Relaxed structures: InGaSeTe

In InGaSeTe, one In atom in 8 was replaced by Zn, Cd or Pb. All runs used one cell of 32 atoms, in which the atoms and the lattice relaxed.

InGaSeTe (P63mc), relaxed in r2SCAN+D3(BJ) (our DFT code):
{"group": "P6_3mc", "cell": {"a": 4.046, "c": 17.067}, "sites": [["Ga", "2b", "1/3", "2/3", 0.1737], ["In", "2b", "1/3", "2/3", 0.3266], ["Se", "2b", "1/3", "2/3", 0.9001], ["Te", "2b", "1/3", "2/3", 0.5996]]}

InGaSeTe (P63mc), relaxed in rVV10 (VASP):
{"group": "P6_3mc", "cell": {"a": 4.151, "c": 17.062}, "sites": [["Ga", "2b", "1/3", "2/3", 0.3279], ["In", "2b", "1/3", "2/3", 0.1717], ["Se", "2b", "1/3", "2/3", 0.5969], ["Te", "2b", "1/3", "2/3", 0.9036]]}

InGaSeTe (P63mc), relaxed in LDA+U (our DFT code):
{"group": "P6_3mc", "cell": {"a": 3.993, "c": 16.61}, "sites": [["Ga", "2b", "1/3", "2/3", 0.3274], ["In", "2b", "1/3", "2/3", 0.1725], ["Se", "2b", "1/3", "2/3", 0.5964], ["Te", "2b", "1/3", "2/3", 0.9037]]}

InGaSeTe (P63mc), relaxed in r2SCAN+rVV10 (our DFT code):
{"group": "P6_3mc", "cell": {"a": 4.043, "c": 17.041}, "sites": [["Ga", "2b", "1/3", "2/3", 0.1736], ["In", "2b", "1/3", "2/3", 0.3267], ["Se", "2b", "1/3", "2/3", 0.9006], ["Te", "2b", "1/3", "2/3", 0.5991]]}

InGaSeTe (P63mc), relaxed in SCAN+rVV10 (VASP):
{"group": "P6_3mc", "cell": {"a": 4.037, "c": 17.068}, "sites": [["Ga", "2b", "1/3", "2/3", 0.1741], ["In", "2b", "1/3", "2/3", 0.3261], ["Se", "2b", "1/3", "2/3", 0.9002], ["Te", "2b", "1/3", "2/3", 0.5996]]}

InGaSeTe (P63mc), relaxed in HSE06+D3(BJ) (our DFT code):
{"group": "P6_3mc", "cell": {"a": 4.001, "c": 16.479}, "sites": [["Ga", "2b", "1/3", "2/3", 0.1714], ["In", "2b", "1/3", "2/3", 0.3289], ["Se", "2b", "1/3", "2/3", 0.9053], ["Te", "2b", "1/3", "2/3", 0.5944]]}

Zn substituting for In in InGaSeTe (P63mc), 1 in 8, spin-polarized, relaxed in r2SCAN+D3(BJ) (our DFT code):
{"group": "P3m1", "cell": {"a": 8.094, "c": 16.674}, "sites": [["Ga", "1a", 0, 0, 0.188], ["Ga", "1c", "2/3", "1/3", 0.6702], ["Ga", "3d", 0.002, 0.501, 0.1726], ["Ga", "3d", 0.1666, 0.3333, 0.6702], ["In", "1c", "2/3", "1/3", 0.827], ["In", "3d", 0.0026, 0.5013, 0.3291], ["In", "3d", 0.1667, 0.3334, 0.8268], ["Se", "1a", 0, 0, 0.9015], ["Se", "1c", "2/3", "1/3", 0.4014], ["Se", "3d", 0.0003, 0.5001, 0.9018], ["Se", "3d", 0.1611, 0.3221, 0.3976], ["Te", "1a", 0, 0, 0.5949], ["Te", "1c", "2/3", "1/3", 0.0989], ["Te", "3d", 0.0002, 0.5001, 0.5949], ["Te", "3d", 0.1632, 0.3263, 0.1013], ["Zn", "1a", 0, 0, 0.3352]]}

Zn substituting for In in InGaSeTe (P63mc), 1 in 8, spin-polarized, relaxed in rVV10 (VASP):
{"group": "P3m1", "cell": {"a": 8.272, "c": 16.758}, "sites": [["Ga", "1a", 0, 0, 0.1888], ["Ga", "1c", "2/3", "1/3", 0.6692], ["Ga", "3d", 0.003, 0.5015, 0.1706], ["Ga", "3d", 0.1667, 0.3335, 0.6692], ["In", "1c", "2/3", "1/3", 0.8284], ["In", "3d", 0.0027, 0.5013, 0.3296], ["In", "3d", 0.1668, 0.3336, 0.8282], ["Se", "1a", 0, 0, 0.9042], ["Se", "1c", "2/3", "1/3", 0.4036], ["Se", "3d", 0.0004, 0.5002, 0.9047], ["Se", "3d", 0.1615, 0.323, 0.4006], ["Te", "1a", 0, 0, 0.5923], ["Te", "1c", "2/3", "1/3", 0.096], ["Te", "3d", 0.0001, 0.5001, 0.5921], ["Te", "3d", 0.1626, 0.3252, 0.0981], ["Zn", "1a", 0, 0, 0.338]]}

Zn substituting for In in InGaSeTe (P63mc), 1 in 8, spin-polarized, relaxed in LDA+U (our DFT code):
{"group": "P3m1", "cell": {"a": 7.986, "c": 16.248}, "sites": [["Ga", "1a", 0, 0, 0.1881], ["Ga", "1c", "2/3", "1/3", 0.6691], ["Ga", "3d", 0.0027, 0.5013, 0.1713], ["Ga", "3d", 0.1666, 0.3333, 0.669], ["In", "1c", "2/3", "1/3", 0.8279], ["In", "3d", 0.003, 0.5015, 0.3299], ["In", "3d", 0.1667, 0.3334, 0.8276], ["Se", "1a", 0, 0, 0.9048], ["Se", "1c", "2/3", "1/3", 0.4045], ["Se", "3d", 0.0004, 0.5002, 0.9051], ["Se", "3d", 0.161, 0.3221, 0.4013], ["Te", "1a", 0, 0, 0.5914], ["Te", "1c", "2/3", "1/3", 0.096], ["Te", "3d", 0.0001, 0.5001, 0.5915], ["Te", "3d", 0.1624, 0.3249, 0.098], ["Zn", "1a", 0, 0, 0.3371]]}

Zn substituting for In in InGaSeTe (P63mc), 1 in 8, spin-polarized, relaxed in r2SCAN+rVV10 (our DFT code):
{"group": "P3m1", "cell": {"a": 8.09, "c": 16.659}, "sites": [["Ga", "1a", 0, 0, 0.188], ["Ga", "1c", "2/3", "1/3", 0.6701], ["Ga", "3d", 0.002, 0.501, 0.1724], ["Ga", "3d", 0.1666, 0.3333, 0.6701], ["In", "1c", "2/3", "1/3", 0.8271], ["In", "3d", 0.0026, 0.5013, 0.3291], ["In", "3d", 0.1667, 0.3334, 0.8269], ["Se", "1a", 0, 0, 0.9019], ["Se", "1c", "2/3", "1/3", 0.4018], ["Se", "3d", 0.0003, 0.5001, 0.9022], ["Se", "3d", 0.1611, 0.3222, 0.398], ["Te", "1a", 0, 0, 0.5945], ["Te", "1c", "2/3", "1/3", 0.0985], ["Te", "3d", 0.0002, 0.5001, 0.5945], ["Te", "3d", 0.1631, 0.3262, 0.1009], ["Zn", "1a", 0, 0, 0.3354]]}

Zn substituting for In in InGaSeTe (P63mc), 1 in 8, spin-polarized, relaxed in SCAN+rVV10 (VASP):
{"group": "P3m1", "cell": {"a": 8.079, "c": 16.651}, "sites": [["Ga", "1a", 0, 0, 0.1885], ["Ga", "1c", "2/3", "1/3", 0.6712], ["Ga", "3d", 0.0013, 0.5006, 0.1721], ["Ga", "3d", 0.1666, 0.3331, 0.671], ["In", "1c", "2/3", "1/3", 0.8274], ["In", "3d", 0.0026, 0.5013, 0.3282], ["In", "3d", 0.1667, 0.3334, 0.8267], ["Se", "1a", 0, 0, 0.902], ["Se", "1c", "2/3", "1/3", 0.4012], ["Se", "3d", 0.0006, 0.5003, 0.9024], ["Se", "3d", 0.1613, 0.3226, 0.3976], ["Te", "1a", 0, 0, 0.595], ["Te", "1c", "2/3", "1/3", 0.0977], ["Te", "3d", 0.0001, 0.5, 0.5951], ["Te", "3d", 0.1628, 0.3256, 0.1007], ["Zn", "1a", 0, 0, 0.3354]]}

Zn substituting for In in InGaSeTe (P63mc), 1 in 8, spin-polarized, relaxed in HSE06+D3(BJ) (VASP):
{"group": "P3m1", "cell": {"a": 8.003, "c": 16.178}, "sites": [["Ga", "1a", 0, 0, 0.1853], ["Ga", "1c", "2/3", "1/3", 0.6687], ["Ga", "3d", 0.0019, 0.5009, 0.1703], ["Ga", "3d", 0.1666, 0.3333, 0.6686], ["In", "1c", "2/3", "1/3", 0.8293], ["In", "3d", 0.0028, 0.5014, 0.3308], ["In", "3d", 0.1668, 0.3335, 0.829], ["Se", "1a", 0, 0, 0.9064], ["Se", "1c", "2/3", "1/3", 0.4052], ["Se", "3d", 0.0004, 0.5002, 0.9069], ["Se", "3d", 0.1618, 0.3236, 0.4021], ["Te", "1a", 0, 0, 0.5903], ["Te", "1c", "2/3", "1/3", 0.094], ["Te", "3d", 0.0001, 0.5001, 0.5903], ["Te", "3d", 0.163, 0.326, 0.0962], ["Zn", "1a", 0, 0, 0.3378]]}

Cd substituting for In in InGaSeTe (P63mc), 1 in 8, spin-polarized, relaxed in r2SCAN+D3(BJ) (our DFT code):
{"group": "P3m1", "cell": {"a": 8.126, "c": 16.728}, "sites": [["Cd", "1a", 0, 0, 0.3314], ["Ga", "1a", 0, 0, 0.1772], ["Ga", "1c", "2/3", "1/3", 0.671], ["Ga", "3d", 0.0034, 0.5017, 0.1732], ["Ga", "3d", 0.1667, 0.3334, 0.6706], ["In", "1c", "2/3", "1/3", 0.8273], ["In", "3d", 0.0064, 0.5032, 0.3298], ["In", "3d", 0.1668, 0.3336, 0.8268], ["Se", "1a", 0, 0, 0.9006], ["Se", "1c", "2/3", "1/3", 0.3987], ["Se", "3d", 0.0003, 0.5001, 0.9011], ["Se", "3d", 0.1683, 0.3366, 0.403], ["Te", "1a", 0, 0, 0.596], ["Te", "1c", "2/3", "1/3", 0.1011], ["Te", "3d", 0.166, 0.332, 0.0983], ["Te", "3d", 0.5001, 0.0003, 0.5961]]}

Cd substituting for In in InGaSeTe (P63mc), 1 in 8, spin-polarized, relaxed in rVV10 (VASP):
{"group": "P3m1", "cell": {"a": 8.305, "c": 16.813}, "sites": [["Cd", "1a", 0, 0, 0.334], ["Ga", "1a", 0, 0, 0.1779], ["Ga", "1c", "2/3", "1/3", 0.6701], ["Ga", "3d", 0.0039, 0.502, 0.1713], ["Ga", "3d", 0.1668, 0.3335, 0.6696], ["In", "1c", "2/3", "1/3", 0.8288], ["In", "3d", 0.0061, 0.503, 0.3304], ["In", "3d", 0.1669, 0.3338, 0.8281], ["Se", "1a", 0, 0, 0.9034], ["Se", "1c", "2/3", "1/3", 0.4012], ["Se", "3d", 0.0004, 0.5002, 0.9041], ["Se", "3d", 0.1688, 0.3376, 0.4056], ["Te", "1a", 0, 0, 0.5934], ["Te", "1c", "2/3", "1/3", 0.0979], ["Te", "3d", 0.1656, 0.3312, 0.0952], ["Te", "3d", 0.5002, 0.0004, 0.5934]]}

Cd substituting for In in InGaSeTe (P63mc), 1 in 8, spin-polarized, relaxed in LDA+U (our DFT code):
{"group": "P3m1", "cell": {"a": 8.013, "c": 16.295}, "sites": [["Cd", "1a", 0, 0, 0.3333], ["Ga", "1a", 0, 0, 0.1781], ["Ga", "1c", "2/3", "1/3", 0.6698], ["Ga", "3d", 0.0042, 0.5021, 0.1719], ["Ga", "3d", 0.1668, 0.3335, 0.6694], ["In", "1c", "2/3", "1/3", 0.8282], ["In", "3d", 0.0065, 0.5032, 0.3305], ["In", "3d", 0.1669, 0.3338, 0.8276], ["Se", "1a", 0, 0, 0.9038], ["Se", "1c", "2/3", "1/3", 0.4019], ["Se", "3d", 0.0004, 0.5002, 0.9045], ["Se", "3d", 0.1679, 0.3357, 0.4064], ["Te", "1a", 0, 0, 0.5926], ["Te", "1c", "2/3", "1/3", 0.0981], ["Te", "3d", 0.1654, 0.3307, 0.0952], ["Te", "3d", 0.5002, 0.0003, 0.5926]]}

Cd substituting for In in InGaSeTe (P63mc), 1 in 8, spin-polarized, relaxed in r2SCAN+rVV10 (our DFT code):
{"group": "P3m1", "cell": {"a": 8.12, "c": 16.713}, "sites": [["Cd", "1a", 0, 0, 0.3314], ["Ga", "1a", 0, 0, 0.1772], ["Ga", "1c", "2/3", "1/3", 0.6709], ["Ga", "3d", 0.0035, 0.5018, 0.1731], ["Ga", "3d", 0.1667, 0.3334, 0.6705], ["In", "1c", "2/3", "1/3", 0.8274], ["In", "3d", 0.0065, 0.5032, 0.3299], ["In", "3d", 0.1668, 0.3337, 0.8269], ["Se", "1a", 0, 0, 0.901], ["Se", "1c", "2/3", "1/3", 0.399], ["Se", "3d", 0.0003, 0.5002, 0.9016], ["Se", "3d", 0.1682, 0.3365, 0.4034], ["Te", "1a", 0, 0, 0.5957], ["Te", "1c", "2/3", "1/3", 0.1007], ["Te", "3d", 0.166, 0.332, 0.0979], ["Te", "3d", 0.5001, 0.0003, 0.5957]]}

Cd substituting for In in InGaSeTe (P63mc), 1 in 8, spin-polarized, relaxed in SCAN+rVV10 (VASP):
{"group": "P3m1", "cell": {"a": 8.113, "c": 16.725}, "sites": [["Cd", "1a", 0, 0, 0.3304], ["Ga", "1a", 0, 0, 0.1783], ["Ga", "1c", "2/3", "1/3", 0.6701], ["Ga", "3d", 0.0052, 0.5026, 0.1754], ["Ga", "3d", 0.1667, 0.3333, 0.6696], ["In", "1c", "2/3", "1/3", 0.8253], ["In", "3d", 0.0067, 0.5033, 0.3315], ["In", "3d", 0.1668, 0.3336, 0.8248], ["Se", "1a", 0, 0, 0.8992], ["Se", "1c", "2/3", "1/3", 0.4003], ["Se", "3d", 0.0003, 0.5001, 0.8997], ["Se", "3d", 0.1676, 0.3352, 0.4044], ["Te", "1a", 0, 0, 0.5946], ["Te", "1c", "2/3", "1/3", 0.1036], ["Te", "3d", 0.1662, 0.3325, 0.0992], ["Te", "3d", 0.5002, 0.0003, 0.5948]]}

Cd substituting for In in InGaSeTe (P63mc), 1 in 8, spin-polarized, relaxed in HSE06+D3(BJ) (VASP):
{"group": "P3m1", "cell": {"a": 8.03, "c": 16.232}, "sites": [["Cd", "1a", 0, 0, 0.3331], ["Ga", "1a", 0, 0, 0.1733], ["Ga", "1c", "2/3", "1/3", 0.6697], ["Ga", "3d", 0.0021, 0.501, 0.1713], ["Ga", "3d", 0.1667, 0.3334, 0.669], ["In", "1c", "2/3", "1/3", 0.8298], ["In", "3d", 0.0055, 0.5027, 0.3316], ["In", "3d", 0.1668, 0.3337, 0.829], ["Se", "1a", 0, 0, 0.9056], ["Se", "1c", "2/3", "1/3", 0.4036], ["Se", "3d", 0.0004, 0.5002, 0.9064], ["Se", "3d", 0.1684, 0.3367, 0.407], ["Te", "1a", 0, 0, 0.5915], ["Te", "1c", "2/3", "1/3", 0.0952], ["Te", "3d", 0.1664, 0.3328, 0.0934], ["Te", "3d", 0.5003, 0.0006, 0.5917]]}

Pb substituting for In in InGaSeTe (P63mc), 1 in 8, spin-polarized, relaxed in r2SCAN+D3(BJ) (our DFT code):
{"group": "P3m1", "cell": {"a": 8.127, "c": 17.071}, "sites": [["Ga", "1a", 0, 0, 0.1616], ["Ga", "1c", "2/3", "1/3", 0.6743], ["Ga", "3d", 0.0021, 0.5011, 0.1737], ["Ga", "3d", 0.167, 0.3339, 0.6736], ["In", "1c", "2/3", "1/3", 0.8271], ["In", "3d", 0.0037, 0.5019, 0.3272], ["In", "3d", 0.1669, 0.3338, 0.8266], ["Pb", "1a", 0, 0, 0.3297], ["Se", "1a", 0, 0, 0.8994], ["Se", "1c", "2/3", "1/3", 0.3978], ["Se", "3d", 0.0003, 0.5001, 0.8999], ["Se", "3d", 0.1756, 0.3511, 0.406], ["Te", "1a", 0, 0, 0.6003], ["Te", "1c", "2/3", "1/3", 0.1017], ["Te", "3d", 0.1713, 0.3426, 0.0956], ["Te", "3d", 0.5003, 0.0006, 0.6001]]}

Pb substituting for In in InGaSeTe (P63mc), 1 in 8, spin-polarized, relaxed in rVV10 (VASP):
{"group": "P3m1", "cell": {"a": 8.328, "c": 17.029}, "sites": [["Ga", "1a", 0, 0, 0.1549], ["Ga", "1c", "2/3", "1/3", 0.6729], ["Ga", "3d", 0.167, 0.3339, 0.6722], ["Ga", "3d", 0.5003, 0.0006, 0.1728], ["In", "1c", "2/3", "1/3", 0.8294], ["In", "3d", 0.0015, 0.5008, 0.3298], ["In", "3d", 0.1669, 0.3337, 0.8288], ["Pb", "1a", 0, 0, 0.3277], ["Se", "1a", 0, 0, 0.9033], ["Se", "1c", "2/3", "1/3", 0.4033], ["Se", "3d", 0.0004, 0.5002, 0.904], ["Se", "3d", 0.1728, 0.3456, 0.4085], ["Te", "1a", 0, 0, 0.597], ["Te", "1c", "2/3", "1/3", 0.0972], ["Te", "3d", 0.1727, 0.3455, 0.0922], ["Te", "3d", 0.5004, 0.0008, 0.5966]]}

Pb substituting for In in InGaSeTe (P63mc), 1 in 8, spin-polarized, relaxed in LDA+U (our DFT code):
{"group": "P3m1", "cell": {"a": 8.02, "c": 16.565}, "sites": [["Ga", "1a", 0, 0, 0.1608], ["Ga", "1c", "2/3", "1/3", 0.6731], ["Ga", "3d", 0.002, 0.501, 0.1723], ["Ga", "3d", 0.1673, 0.3346, 0.6721], ["In", "1c", "2/3", "1/3", 0.8287], ["In", "3d", 0.0028, 0.5014, 0.3281], ["In", "3d", 0.1672, 0.3344, 0.8277], ["Pb", "1a", 0, 0, 0.3312], ["Se", "1a", 0, 0, 0.9028], ["Se", "1c", "2/3", "1/3", 0.4022], ["Se", "3d", 0.0008, 0.5004, 0.9042], ["Se", "3d", 0.1757, 0.3515, 0.4098], ["Te", "1a", 0, 0, 0.5969], ["Te", "1c", "2/3", "1/3", 0.0979], ["Te", "3d", 0.1712, 0.3425, 0.0919], ["Te", "3d", 0.5005, 0.001, 0.5959]]}

Pb substituting for In in InGaSeTe (P63mc), 1 in 8, spin-polarized, relaxed in r2SCAN+rVV10 (our DFT code):
{"group": "P3m1", "cell": {"a": 8.122, "c": 17.048}, "sites": [["Ga", "1a", 0, 0, 0.1614], ["Ga", "1c", "2/3", "1/3", 0.6742], ["Ga", "3d", 0.0022, 0.5011, 0.1736], ["Ga", "3d", 0.167, 0.3339, 0.6735], ["In", "1c", "2/3", "1/3", 0.8272], ["In", "3d", 0.0037, 0.5018, 0.3273], ["In", "3d", 0.1669, 0.3338, 0.8267], ["Pb", "1a", 0, 0, 0.3298], ["Se", "1a", 0, 0, 0.8999], ["Se", "1c", "2/3", "1/3", 0.3984], ["Se", "3d", 0.0003, 0.5001, 0.9004], ["Se", "3d", 0.1755, 0.351, 0.4065], ["Te", "1a", 0, 0, 0.5998], ["Te", "1c", "2/3", "1/3", 0.1013], ["Te", "3d", 0.1713, 0.3426, 0.0951], ["Te", "3d", 0.5003, 0.0006, 0.5996]]}

Pb substituting for In in InGaSeTe (P63mc), 1 in 8, spin-polarized, relaxed in SCAN+rVV10 (VASP):
{"group": "P3m1", "cell": {"a": 8.114, "c": 17.048}, "sites": [["Ga", "1a", 0, 0, 0.1622], ["Ga", "1c", "2/3", "1/3", 0.6739], ["Ga", "3d", 0.0041, 0.5021, 0.1746], ["Ga", "3d", 0.1667, 0.3335, 0.6735], ["In", "1c", "2/3", "1/3", 0.826], ["In", "3d", 0.005, 0.5025, 0.3276], ["In", "3d", 0.1667, 0.3335, 0.8258], ["Pb", "1a", 0, 0, 0.3293], ["Se", "1a", 0, 0, 0.8994], ["Se", "1c", "2/3", "1/3", 0.398], ["Se", "3d", 0.0002, 0.5001, 0.8996], ["Se", "3d", 0.1749, 0.3498, 0.407], ["Te", "1a", 0, 0, 0.5994], ["Te", "1c", "2/3", "1/3", 0.1032], ["Te", "3d", 0.1715, 0.3431, 0.0954], ["Te", "3d", 0.5003, 0.0005, 0.5994]]}

Pb substituting for In in InGaSeTe (P63mc), 1 in 8, spin-polarized, relaxed in HSE06+D3(BJ) (VASP):
{"group": "P3m1", "cell": {"a": 8.031, "c": 16.506}, "sites": [["Ga", "1a", 0, 0, 0.1604], ["Ga", "1c", "2/3", "1/3", 0.6723], ["Ga", "3d", 0.0012, 0.5006, 0.1716], ["Ga", "3d", 0.1669, 0.3339, 0.6712], ["In", "1c", "2/3", "1/3", 0.8294], ["In", "3d", 0.0022, 0.5011, 0.3293], ["In", "3d", 0.1669, 0.3337, 0.8287], ["Pb", "1a", 0, 0, 0.3326], ["Se", "1a", 0, 0, 0.9043], ["Se", "1c", "2/3", "1/3", 0.404], ["Se", "3d", 0.0002, 0.5001, 0.9049], ["Se", "3d", 0.1758, 0.3516, 0.4107], ["Te", "1a", 0, 0, 0.5948], ["Te", "1c", "2/3", "1/3", 0.0959], ["Te", "3d", 0.1714, 0.3427, 0.0909], ["Te", "3d", 0.5006, 0.0012, 0.5948]]}
